Relaxed structures from a DFT study of interstitial B in Ge (Fd-3m)

They can include metastable forms and reference structures, such as a clean host or a free molecule. Learned potentials proposed many of the starting structures, and made any amorphous part.

A periodic cell (BGe54, charge +1), relaxed in r2SCAN:
55
Lattice="8.5147 -8.5147 0 8.5147 0 8.5147 0 -8.5147 8.5147" pbc="T T T"
Ge 7.793 -6.533 1.981
Ge 1.974 -0.722 1.974
Ge 4.958 -3.555 2.134
Ge 3.539 -4.974 3.545
Ge 9.197 -10.652 3.553
Ge 6.376 -7.831 3.553
Ge 7.796 -9.233 4.968
Ge 4.958 -6.376 4.961
Ge 10.636 -6.396 4.989
Ge 2.135 -3.556 4.962
Ge 7.765 -3.455 5.025
Ge 5.06 -0.754 5.025
Ge 9.191 -13.49 6.396
Ge 6.379 -10.65 6.386
Ge 12.056 -10.637 6.376
Ge 3.539 -7.837 6.392
Ge 9.212 -7.819 6.396
Ge 6.394 -4.973 6.376
Ge 5.028 -3.486 7.742
Ge 7.795 -12.057 7.8
Ge 4.971 -9.234 7.797
Ge 10.646 -9.226 7.797
Ge 1.955 -6.56 7.81
Ge 7.805 -6.384 7.796
Ge 13.47 -6.391 7.787
Ge 10.64 -3.561 7.788
Ge 7.992 -0.526 7.935
Ge 12.104 -13.44 9.128
Ge 6.375 -13.487 9.199
Ge 3.541 -10.653 9.198
Ge 9.213 -10.633 9.214
Ge 14.963 -10.581 9.213
Ge 6.396 -7.817 9.213
Ge 12.06 -7.807 9.222
Ge 9.222 -4.969 9.222
B 9.196 -16.35 9.255
Ge 10.514 -15.035 10.531
Ge 10.642 -12.035 10.626
Ge 7.812 -9.218 10.636
Ge 13.474 -9.236 10.623
Ge 4.996 -6.389 10.627
Ge 10.64 -6.39 10.628
Ge 7.793 -3.555 10.622
Ge 12.092 -16.409 12.088
Ge 9.139 -13.453 12.089
Ge 14.899 -13.476 12.066
Ge 6.391 -10.64 12.051
Ge 12.068 -10.645 12.066
Ge 9.228 -7.802 12.06
Ge 13.48 -12.064 13.472
Ge 10.642 -9.231 13.46
Ge 7.8 -6.388 13.461
Ge 12.066 -13.479 14.896
Ge 14.967 -16.299 14.958
Ge 9.247 -10.578 14.96

A periodic cell (BGe54, charge -1), relaxed in r2SCAN:
55
Lattice="8.5147 -8.5147 0 8.5147 0 8.5147 0 -8.5147 8.5147" pbc="T T T"
Ge 7.918 -6.507 1.979
Ge 5.12 -3.704 2.171
Ge 2.495 -1 2.435
Ge 6.399 -7.762 3.526
Ge 9.214 -10.668 3.585
Ge 3.561 -4.991 3.581
Ge 7.795 -9.198 4.942
Ge 4.924 -6.428 5.023
Ge 10.611 -6.358 4.95
Ge 2.12 -3.565 4.964
Ge 7.853 -3.494 5.014
Ge 4.966 -0.711 4.952
Ge 9.16 -13.42 6.335
Ge 6.378 -10.613 6.386
Ge 12.042 -10.63 6.385
Ge 9.211 -7.789 6.388
Ge 6.368 -4.939 6.371
Ge 3.431 -7.79 6.513
Ge 7.765 -12.049 7.801
Ge 4.948 -9.232 7.827
Ge 10.627 -9.21 7.806
Ge 7.782 -6.358 7.793
Ge 13.441 -6.338 7.792
Ge 4.947 -3.532 7.801
Ge 10.646 -3.5 7.844
Ge 7.7 -0.399 7.828
Ge 1.846 -6.334 7.862
Ge 1.739 -8.863 8.815
B 8.82 -15.985 8.938
Ge 6.463 -13.574 9.24
Ge 11.963 -13.469 9.211
Ge 9.203 -10.634 9.229
Ge 14.888 -10.542 9.196
Ge 6.378 -7.797 9.225
Ge 12.049 -7.784 9.231
Ge 9.22 -4.954 9.226
Ge 3.753 -10.827 9.319
Ge 4.932 -6.354 10.598
Ge 7.793 -3.489 10.593
Ge 10.612 -12.04 10.673
Ge 7.79 -9.215 10.651
Ge 13.456 -9.2 10.668
Ge 10.629 -6.374 10.655
Ge 9.168 -13.5 12.035
Ge 14.864 -13.42 12.017
Ge 12.123 -16.259 12.129
Ge 6.403 -10.658 12.088
Ge 12.02 -10.603 12.09
Ge 9.202 -7.79 12.079
Ge 7.746 -6.343 13.432
Ge 13.451 -12.031 13.481
Ge 10.606 -9.201 13.524
Ge 14.786 -16.254 14.831
Ge 12.014 -13.448 14.906
Ge 9.192 -10.502 15.055

A periodic cell (BGe54, charge -3), relaxed in r2SCAN:
55
Lattice="8.5147 -8.5147 0 8.5147 0 8.5147 0 -8.5147 8.5147" pbc="T T T"
Ge 7.971 -6.553 1.936
Ge 5.159 -3.754 2.235
Ge 2.486 -1.043 2.311
Ge 9.229 -10.651 3.522
Ge 6.417 -7.726 3.542
Ge 3.563 -5.018 3.636
Ge 7.821 -9.204 4.906
Ge 10.627 -6.4 4.906
Ge 2.111 -3.523 4.922
Ge 4.947 -0.696 4.92
Ge 4.841 -6.532 5.114
Ge 7.937 -3.445 5.087
Ge 9.131 -13.321 6.297
Ge 6.356 -4.943 6.333
Ge 6.389 -10.6 6.351
Ge 12.038 -10.618 6.368
Ge 9.218 -7.797 6.374
Ge 3.283 -7.88 6.777
Ge 7.746 -12.005 7.784
Ge 10.625 -9.21 7.813
Ge 7.786 -6.357 7.77
Ge 13.421 -6.332 7.775
Ge 1.74 -6.24 7.84
Ge 4.944 -3.521 7.787
Ge 7.669 -0.319 7.837
Ge 4.976 -9.266 7.852
Ge 10.687 -3.532 7.856
Ge 1.797 -8.895 8.73
B 8.861 -15.959 8.873
Ge 6.49 -13.594 9.227
Ge 11.937 -13.457 9.186
Ge 9.199 -10.63 9.249
Ge 14.882 -10.516 9.184
Ge 6.396 -7.797 9.225
Ge 12.05 -7.782 9.245
Ge 9.223 -4.967 9.224
Ge 3.822 -10.908 9.321
Ge 4.909 -6.366 10.546
Ge 7.796 -3.475 10.55
Ge 10.615 -12.041 10.695
Ge 7.796 -9.202 10.682
Ge 13.461 -9.195 10.694
Ge 10.623 -6.378 10.678
Ge 12.089 -16.306 12.044
Ge 9.147 -13.522 12.046
Ge 14.854 -13.423 11.959
Ge 6.429 -10.668 12.136
Ge 12.009 -10.591 12.119
Ge 9.212 -7.792 12.13
Ge 7.735 -6.308 13.422
Ge 13.464 -12.044 13.457
Ge 10.607 -9.205 13.574
Ge 14.75 -16.227 14.806
Ge 12.005 -13.479 14.866
Ge 9.256 -10.409 15.261

A periodic cell (BGe54, charge -2, atomic moments summing to 0.5 μB), relaxed in r2SCAN:
55
Lattice="8.5147 -8.5147 0 8.5147 0 8.5147 0 -8.5147 8.5147" pbc="T T T"
Ge 7.953 -6.538 1.966
Ge 5.147 -3.745 2.193
Ge 2.485 -1.012 2.382
Ge 6.405 -7.752 3.537
Ge 9.218 -10.651 3.558
Ge 3.559 -5.002 3.604
Ge 7.801 -9.205 4.938
Ge 10.628 -6.37 4.946
Ge 2.114 -3.538 4.938
Ge 4.955 -0.702 4.936
Ge 7.876 -3.486 5.031
Ge 4.876 -6.482 5.064
Ge 9.157 -13.371 6.311
Ge 6.369 -10.601 6.383
Ge 12.039 -10.622 6.374
Ge 9.213 -7.789 6.384
Ge 6.353 -4.946 6.359
Ge 3.345 -7.832 6.636
Ge 7.758 -12.027 7.783
Ge 10.626 -9.209 7.806
Ge 7.782 -6.356 7.788
Ge 13.437 -6.34 7.777
Ge 4.942 -3.522 7.797
Ge 7.702 -0.364 7.846
Ge 4.943 -9.244 7.859
Ge 1.785 -6.287 7.867
Ge 10.655 -3.491 7.861
Ge 1.792 -8.897 8.757
B 8.859 -15.975 8.914
Ge 6.492 -13.597 9.222
Ge 11.954 -13.467 9.2
Ge 9.201 -10.634 9.232
Ge 14.893 -10.532 9.19
Ge 6.38 -7.792 9.23
Ge 12.051 -7.784 9.231
Ge 9.219 -4.952 9.228
Ge 3.782 -10.867 9.341
Ge 4.922 -6.354 10.583
Ge 7.795 -3.479 10.582
Ge 10.617 -12.037 10.676
Ge 7.792 -9.212 10.658
Ge 13.46 -9.198 10.673
Ge 10.629 -6.375 10.658
Ge 9.173 -13.512 12.039
Ge 14.863 -13.419 11.996
Ge 12.104 -16.276 12.093
Ge 6.408 -10.662 12.1
Ge 12.019 -10.599 12.099
Ge 9.204 -7.788 12.09
Ge 7.747 -6.326 13.428
Ge 13.459 -12.036 13.474
Ge 10.602 -9.204 13.532
Ge 14.784 -16.25 14.818
Ge 12.01 -13.445 14.902
Ge 9.199 -10.474 15.112

A periodic cell (BGe54, atomic moments summing to 0.6 μB), relaxed in r2SCAN:
55
Lattice="8.5147 -8.5147 0 8.5147 0 8.5147 0 -8.5147 8.5147" pbc="T T T"
Ge 7.896 -6.478 1.983
Ge 5.098 -3.686 2.194
Ge 2.346 -0.878 2.342
Ge 6.404 -7.78 3.523
Ge 9.198 -10.662 3.589
Ge 3.544 -4.988 3.583
Ge 7.792 -9.202 4.962
Ge 4.947 -6.407 4.997
Ge 10.623 -6.361 4.97
Ge 2.124 -3.555 4.976
Ge 7.824 -3.534 4.981
Ge 4.968 -0.715 4.974
Ge 9.138 -13.424 6.349
Ge 6.364 -10.612 6.389
Ge 12.041 -10.629 6.395
Ge 9.213 -7.791 6.395
Ge 6.373 -4.951 6.392
Ge 3.473 -7.775 6.481
Ge 7.763 -12.029 7.809
Ge 4.957 -9.226 7.839
Ge 10.626 -9.211 7.809
Ge 7.792 -6.369 7.804
Ge 13.427 -6.34 7.804
Ge 4.948 -3.532 7.8
Ge 1.889 -6.312 7.899
Ge 10.635 -3.512 7.85
Ge 7.712 -0.466 7.869
Ge 1.81 -8.898 8.527
B 8.84 -15.988 8.957
Ge 6.438 -13.545 9.226
Ge 11.998 -13.46 9.249
Ge 9.209 -10.632 9.236
Ge 14.881 -10.577 9.235
Ge 6.383 -7.793 9.239
Ge 12.045 -7.792 9.236
Ge 9.215 -4.959 9.24
Ge 3.713 -10.794 9.337
Ge 4.947 -6.364 10.622
Ge 7.796 -3.509 10.617
Ge 10.623 -12.027 10.676
Ge 7.794 -9.216 10.651
Ge 13.45 -9.203 10.67
Ge 10.63 -6.378 10.654
Ge 9.2 -13.506 12.031
Ge 14.869 -13.431 12.035
Ge 12.109 -16.266 12.125
Ge 6.401 -10.646 12.088
Ge 12.03 -10.606 12.101
Ge 9.205 -7.792 12.076
Ge 7.76 -6.353 13.436
Ge 13.458 -12.037 13.484
Ge 10.609 -9.197 13.517
Ge 14.813 -16.235 14.858
Ge 12.019 -13.436 14.911
Ge 9.173 -10.561 14.992

A periodic cell (BGe54, atomic moments summing to 0.6 μB), relaxed in r2SCAN:
55
Lattice="8.5147 -8.5147 0 8.5147 0 8.5147 0 -8.5147 8.5147" pbc="T T T"
Ge 1.979 -0.734 1.949
Ge 7.783 -6.535 1.951
Ge 4.961 -3.553 2.125
Ge 9.21 -10.652 3.55
Ge 6.377 -7.819 3.55
Ge 3.546 -4.968 3.551
Ge 7.795 -9.234 4.962
Ge 4.958 -6.38 4.97
Ge 10.632 -6.4 4.961
Ge 2.133 -3.557 4.97
Ge 7.767 -3.454 5.024
Ge 5.06 -0.75 5.024
Ge 9.192 -13.494 6.407
Ge 6.381 -10.648 6.383
Ge 12.066 -10.642 6.384
Ge 3.534 -7.837 6.405
Ge 9.217 -7.813 6.387
Ge 6.387 -4.96 6.384
Ge 7.789 -12.057 7.802
Ge 4.969 -9.241 7.801
Ge 10.647 -9.223 7.79
Ge 1.949 -6.565 7.827
Ge 7.805 -6.382 7.789
Ge 13.471 -6.38 7.779
Ge 10.651 -3.564 7.776
Ge 5.007 -3.504 7.782
Ge 8.007 -0.514 7.946
Ge 6.359 -13.478 9.216
Ge 12.064 -13.479 9.151
Ge 3.549 -10.675 9.213
Ge 9.214 -10.627 9.214
Ge 14.97 -10.575 9.201
Ge 6.399 -7.815 9.213
Ge 12.065 -7.802 9.216
Ge 9.227 -4.966 9.216
B 9.202 -16.342 9.288
Ge 10.483 -15.063 10.569
Ge 10.636 -12.034 10.624
Ge 7.812 -9.214 10.63
Ge 13.484 -9.23 10.621
Ge 4.994 -6.392 10.624
Ge 10.645 -6.385 10.63
Ge 7.8 -3.547 10.621
Ge 12.099 -16.425 12.071
Ge 14.905 -13.473 12.055
Ge 9.123 -13.446 12.072
Ge 6.392 -10.638 12.054
Ge 12.071 -10.639 12.054
Ge 9.228 -7.801 12.062
Ge 13.484 -12.06 13.462
Ge 10.652 -9.23 13.459
Ge 7.801 -6.378 13.461
Ge 12.062 -13.486 14.877
Ge 14.97 -16.296 14.962
Ge 9.252 -10.576 14.962

A periodic cell (BGe54, charge -1), relaxed in r2SCAN:
55
Lattice="8.5147 -8.5147 0 8.5147 0 8.5147 0 -8.5147 8.5147" pbc="T T T"
Ge 2.265 -0.569 2.131
Ge 7.801 -6.267 2.172
Ge 4.994 -3.467 2.154
Ge 9.32 -10.508 3.539
Ge 6.414 -7.754 3.566
Ge 3.577 -4.899 3.572
Ge 7.871 -9.142 4.973
Ge 5.005 -6.318 4.979
Ge 10.691 -6.319 4.996
Ge 2.157 -3.467 4.966
Ge 7.828 -3.519 5.007
Ge 4.994 -0.688 5.031
Ge 3.657 -7.864 6.331
Ge 9.178 -13.323 6.361
Ge 6.471 -10.554 6.426
Ge 9.275 -7.737 6.425
Ge 12.101 -10.678 6.491
Ge 6.365 -4.921 6.49
Ge 1.27 -7.089 6.895
Ge 7.838 -11.968 7.839
Ge 10.678 -9.189 7.823
Ge 5.08 -9.138 7.849
Ge 7.848 -6.334 7.843
Ge 13.506 -6.328 7.825
Ge 10.697 -3.481 7.829
Ge 7.791 -0.696 7.804
Ge 4.797 -3.719 8.043
Ge 3.114 -6.836 8.757
Ge 6.396 -13.395 9.243
Ge 14.877 -10.653 9.236
Ge 3.613 -10.558 9.231
Ge 9.174 -16.258 9.314
Ge 9.327 -10.643 9.28
Ge 12.095 -7.76 9.254
Ge 6.407 -7.673 9.329
Ge 9.264 -4.888 9.261
B 12.169 -13.425 9.443
Ge 10.855 -12.187 10.498
Ge 4.966 -6.1 10.64
Ge 7.868 -9.175 10.667
Ge 13.515 -9.191 10.66
Ge 10.677 -6.329 10.66
Ge 7.87 -3.438 10.671
Ge 12.086 -10.672 12.017
Ge 12.18 -16.197 12.114
Ge 9.309 -13.398 12.065
Ge 14.931 -13.344 12.091
Ge 6.435 -10.585 12.108
Ge 9.246 -7.729 12.101
Ge 10.677 -9.238 13.419
Ge 13.539 -11.954 13.515
Ge 7.774 -6.277 13.452
Ge 14.925 -16.251 14.916
Ge 12.116 -13.402 14.922
Ge 9.266 -10.598 14.921

A periodic cell (BGe54, charge -1), relaxed in r2SCAN:
55
Lattice="8.5147 -8.5147 0 8.5147 0 8.5147 0 -8.5147 8.5147" pbc="T T T"
Ge 7.817 -6.379 2.113
Ge 4.93 -3.63 2.112
Ge 2.148 -0.785 2.091
Ge 9.213 -10.715 3.51
Ge 6.401 -7.811 3.534
Ge 3.505 -5.065 3.515
Ge 7.873 -9.219 4.913
Ge 2.119 -3.612 4.926
Ge 5.032 -0.849 4.923
Ge 4.962 -6.418 4.958
Ge 7.841 -3.601 4.978
Ge 9.478 -7.758 6.114
Ge 6.42 -4.99 6.343
Ge 9.21 -13.538 6.354
Ge 12.069 -10.719 6.356
Ge 6.458 -10.538 6.457
Ge 3.613 -7.83 6.48
Ge 7.891 -6.466 7.578
Ge 10.677 -9.218 7.679
Ge 7.823 -12.086 7.771
Ge 2.128 -6.397 7.815
Ge 13.472 -6.395 7.76
Ge 4.962 -3.636 7.81
Ge 10.589 -3.598 7.771
Ge 7.793 -0.722 7.804
Ge 5.034 -9.267 7.996
Ge 9.152 -10.53 9.132
Ge 9.232 -16.343 9.237
Ge 6.386 -13.505 9.193
Ge 3.466 -10.783 9.178
Ge 14.874 -10.674 9.207
Ge 12.051 -7.824 9.18
Ge 6.093 -6.677 9.204
Ge 9.167 -5.029 9.165
Ge 11.971 -13.44 9.306
B 5.828 -8.562 9.832
Ge 10.565 -11.879 10.57
Ge 7.582 -9.344 10.558
Ge 13.482 -9.22 10.615
Ge 10.571 -6.459 10.593
Ge 7.742 -3.62 10.608
Ge 4.352 -8.404 11.287
Ge 12.648 -14.557 11.426
Ge 9.219 -13.385 11.996
Ge 9.105 -7.895 11.981
Ge 14.793 -13.461 12.124
Ge 6.428 -10.831 12.098
Ge 12.053 -10.594 12.078
Ge 10.861 -14.632 13.239
Ge 7.756 -6.427 13.436
Ge 10.631 -9.189 13.493
Ge 13.527 -11.908 13.558
Ge 14.872 -16.366 14.871
Ge 12.097 -13.395 14.913
Ge 9.217 -10.646 14.892

A periodic cell (BGe128, charge +1), relaxed in r2SCAN:
129
Lattice="11.353 -11.353 0 11.353 0 11.353 0 -11.353 11.353" pbc="T T T"
Ge 10.633 -9.371 1.983
Ge 1.979 -0.721 1.98
Ge 7.814 -6.392 2.135
Ge 4.961 -3.54 2.135
Ge 12.034 -13.482 3.545
Ge 9.223 -10.672 3.545
Ge 6.386 -7.802 3.547
Ge 3.55 -4.967 3.547
Ge 10.643 -12.064 4.982
Ge 7.814 -9.217 4.959
Ge 13.487 -9.223 5.004
Ge 4.972 -6.383 4.971
Ge 10.593 -6.332 5.022
Ge 2.137 -3.54 4.96
Ge 7.812 -3.543 4.982
Ge 5.022 -0.763 5.022
Ge 12.061 -16.314 6.386
Ge 9.221 -13.483 6.39
Ge 14.899 -13.492 6.402
Ge 6.391 -10.644 6.386
Ge 12.058 -10.647 6.403
Ge 3.55 -7.802 6.384
Ge 9.214 -7.806 6.401
Ge 6.388 -4.965 6.388
Ge 10.646 -14.897 7.809
Ge 7.809 -12.06 7.809
Ge 13.489 -12.061 7.815
Ge 4.962 -9.219 7.812
Ge 10.646 -9.218 7.816
Ge 16.323 -9.225 7.814
Ge 2.135 -6.392 7.812
Ge 7.813 -6.373 7.812
Ge 13.483 -6.385 7.812
Ge 4.981 -3.542 7.812
Ge 10.653 -3.507 7.846
Ge 7.845 -0.702 7.845
Ge 12.035 -19.155 9.222
Ge 9.22 -16.312 9.22
Ge 14.898 -16.303 9.212
Ge 6.392 -13.483 9.221
Ge 12.063 -13.477 9.225
Ge 17.751 -13.472 9.232
Ge 3.549 -10.67 9.222
Ge 9.227 -10.642 9.225
Ge 14.904 -10.64 9.23
Ge 6.402 -7.806 9.211
Ge 12.065 -7.801 9.23
Ge 9.233 -4.954 9.231
Ge 10.642 -17.724 10.643
Ge 7.81 -14.896 10.648
Ge 13.489 -14.89 10.644
Ge 4.982 -12.063 10.644
Ge 10.648 -12.058 10.647
Ge 16.327 -12.058 10.649
Ge 1.989 -9.364 10.63
Ge 7.817 -9.217 10.644
Ge 13.485 -9.222 10.648
Ge 19.152 -9.226 10.633
Ge 10.649 -6.38 10.648
Ge 16.321 -6.386 10.649
Ge 5.026 -6.328 10.591
Ge 13.481 -3.556 10.632
Ge 7.849 -3.506 10.651
Ge 10.79 -0.563 10.792
B 12.034 -22.022 12.038
Ge 9.223 -19.158 12.034
Ge 14.934 -19.124 11.983
Ge 3.546 -13.481 12.032
Ge 6.388 -16.316 12.059
Ge 12.059 -16.3 12.054
Ge 17.771 -16.286 12.07
Ge 9.228 -13.476 12.061
Ge 14.904 -13.473 12.064
Ge 20.634 -13.424 12.066
Ge 6.405 -10.645 12.055
Ge 12.065 -10.64 12.064
Ge 17.742 -10.637 12.066
Ge 9.232 -7.801 12.064
Ge 14.902 -7.803 12.065
Ge 12.067 -4.963 12.066
Ge 13.324 -20.738 13.316
Ge 13.482 -17.703 13.484
Ge 10.645 -14.892 13.487
Ge 16.322 -14.894 13.483
Ge 7.815 -12.061 13.488
Ge 13.484 -12.059 13.485
Ge 19.151 -12.074 13.482
Ge 5.004 -9.225 13.486
Ge 10.648 -9.222 13.485
Ge 16.322 -9.222 13.485
Ge 7.813 -6.385 13.483
Ge 13.485 -6.385 13.485
Ge 10.633 -3.556 13.482
Ge 14.93 -22.076 14.931
Ge 11.983 -19.129 14.931
Ge 17.752 -19.146 14.911
Ge 9.214 -16.302 14.895
Ge 14.912 -16.308 14.91
Ge 20.576 -16.322 14.906
Ge 6.404 -13.493 14.895
Ge 12.064 -13.473 14.901
Ge 17.736 -13.482 14.906
Ge 9.232 -10.642 14.901
Ge 14.902 -10.639 14.9
Ge 12.066 -7.803 14.9
Ge 16.326 -17.734 16.325
Ge 13.482 -14.893 16.32
Ge 19.159 -14.901 16.322
Ge 10.649 -12.059 16.327
Ge 16.32 -12.058 16.322
Ge 7.815 -9.225 16.321
Ge 13.485 -9.222 16.322
Ge 10.649 -6.387 16.321
Ge 20.576 -19.152 17.736
Ge 17.743 -16.314 17.742
Ge 9.233 -13.473 17.749
Ge 14.906 -13.482 17.735
Ge 12.068 -10.638 17.74
Ge 17.769 -21.986 17.766
Ge 14.914 -19.146 17.751
Ge 12.072 -16.289 17.767
Ge 19.159 -17.738 19.159
Ge 16.322 -14.9 19.159
Ge 13.482 -12.073 19.152
Ge 10.635 -9.225 19.152
Ge 20.633 -21.992 20.63
Ge 17.737 -19.151 20.575
Ge 14.907 -16.322 20.574
Ge 12.066 -13.424 20.631

A periodic cell (BGe128, charge -1), relaxed in r2SCAN:
129
Lattice="11.353 -11.353 0 11.353 0 11.353 0 -11.353 11.353" pbc="T T T"
Ge 10.746 -9.337 1.939
Ge 7.861 -6.446 2.145
Ge 5.143 -3.727 2.205
Ge 2.485 -1.032 2.436
Ge 9.28 -10.624 3.488
Ge 12.076 -13.538 3.612
Ge 6.4 -7.823 3.559
Ge 3.576 -5.015 3.585
Ge 10.646 -12.057 4.955
Ge 7.835 -9.248 4.958
Ge 13.478 -9.224 4.959
Ge 4.983 -6.43 5.004
Ge 10.666 -6.421 4.955
Ge 2.146 -3.59 4.998
Ge 7.846 -3.568 5.002
Ge 5.016 -0.728 5.004
Ge 12.069 -16.333 6.39
Ge 9.229 -13.476 6.383
Ge 14.908 -13.49 6.395
Ge 6.381 -10.635 6.401
Ge 12.066 -10.646 6.381
Ge 3.563 -7.841 6.418
Ge 9.225 -7.809 6.387
Ge 6.392 -4.976 6.399
Ge 10.649 -14.903 7.799
Ge 7.806 -12.066 7.808
Ge 13.483 -12.065 7.805
Ge 10.648 -9.228 7.807
Ge 16.32 -9.228 7.8
Ge 2.14 -6.379 7.787
Ge 7.81 -6.392 7.821
Ge 13.485 -6.383 7.809
Ge 4.97 -3.559 7.819
Ge 7.782 -0.731 7.775
Ge 4.936 -9.269 7.88
Ge 10.689 -3.513 7.883
Ge 11.991 -19.071 9.143
Ge 9.214 -16.304 9.217
Ge 14.896 -16.328 9.231
Ge 6.385 -13.477 9.234
Ge 12.063 -13.483 9.224
Ge 17.738 -13.483 9.229
Ge 9.223 -10.643 9.227
Ge 14.901 -10.645 9.223
Ge 6.38 -7.811 9.228
Ge 12.063 -7.803 9.228
Ge 9.229 -4.96 9.227
Ge 3.44 -10.636 9.372
Ge 10.607 -17.724 10.647
Ge 7.806 -14.903 10.649
Ge 13.477 -14.906 10.649
Ge 10.644 -12.065 10.647
Ge 16.321 -12.06 10.648
Ge 13.484 -9.226 10.647
Ge 19.138 -9.19 10.643
Ge 16.32 -6.384 10.649
Ge 4.959 -12.098 10.691
Ge 7.803 -9.226 10.652
Ge 1.843 -9.149 10.664
Ge 4.939 -6.418 10.655
Ge 10.647 -6.381 10.651
Ge 7.829 -3.524 10.653
Ge 13.516 -3.531 10.694
Ge 10.541 -0.406 10.651
Ge 1.741 -11.672 11.636
B 11.655 -21.633 11.714
Ge 14.806 -19.19 12.05
Ge 20.598 -13.382 12.039
Ge 9.253 -19.19 12.082
Ge 6.484 -16.418 12.063
Ge 12.059 -16.329 12.064
Ge 17.734 -16.319 12.056
Ge 9.226 -13.485 12.069
Ge 14.899 -13.482 12.063
Ge 6.386 -10.651 12.069
Ge 12.062 -10.644 12.066
Ge 17.743 -10.64 12.063
Ge 9.228 -7.806 12.065
Ge 14.902 -7.806 12.068
Ge 12.073 -4.965 12.069
Ge 3.768 -13.695 12.175
Ge 13.477 -17.737 13.505
Ge 10.647 -14.908 13.487
Ge 16.319 -14.901 13.485
Ge 7.807 -12.069 13.492
Ge 13.482 -12.063 13.488
Ge 19.152 -12.056 13.504
Ge 4.942 -9.226 13.463
Ge 10.645 -9.225 13.491
Ge 16.323 -9.228 13.487
Ge 7.809 -6.379 13.477
Ge 13.488 -6.388 13.493
Ge 10.654 -3.503 13.45
Ge 12.042 -19.222 14.836
Ge 17.722 -19.151 14.877
Ge 9.24 -16.338 14.911
Ge 14.895 -16.309 14.91
Ge 20.58 -16.285 14.871
Ge 6.433 -13.511 14.935
Ge 12.06 -13.482 14.907
Ge 17.727 -13.476 14.91
Ge 9.225 -10.648 14.907
Ge 14.899 -10.641 14.909
Ge 12.065 -7.804 14.908
Ge 14.982 -21.992 14.983
Ge 16.316 -17.738 16.319
Ge 13.479 -14.896 16.339
Ge 19.159 -14.894 16.319
Ge 10.645 -12.064 16.334
Ge 16.313 -12.061 16.339
Ge 7.788 -9.22 16.301
Ge 13.479 -9.227 16.335
Ge 10.639 -6.362 16.299
Ge 17.751 -21.999 17.743
Ge 14.895 -19.159 17.737
Ge 20.551 -19.128 17.695
Ge 17.732 -16.311 17.735
Ge 12.05 -16.315 17.753
Ge 9.256 -13.501 17.768
Ge 14.882 -13.464 17.767
Ge 12.064 -10.649 17.755
Ge 10.606 -9.196 19.108
Ge 19.149 -17.73 19.154
Ge 16.317 -14.895 19.165
Ge 13.473 -12.053 19.216
Ge 20.463 -21.933 20.476
Ge 17.721 -19.146 20.571
Ge 14.895 -16.313 20.588
Ge 12.051 -13.359 20.732
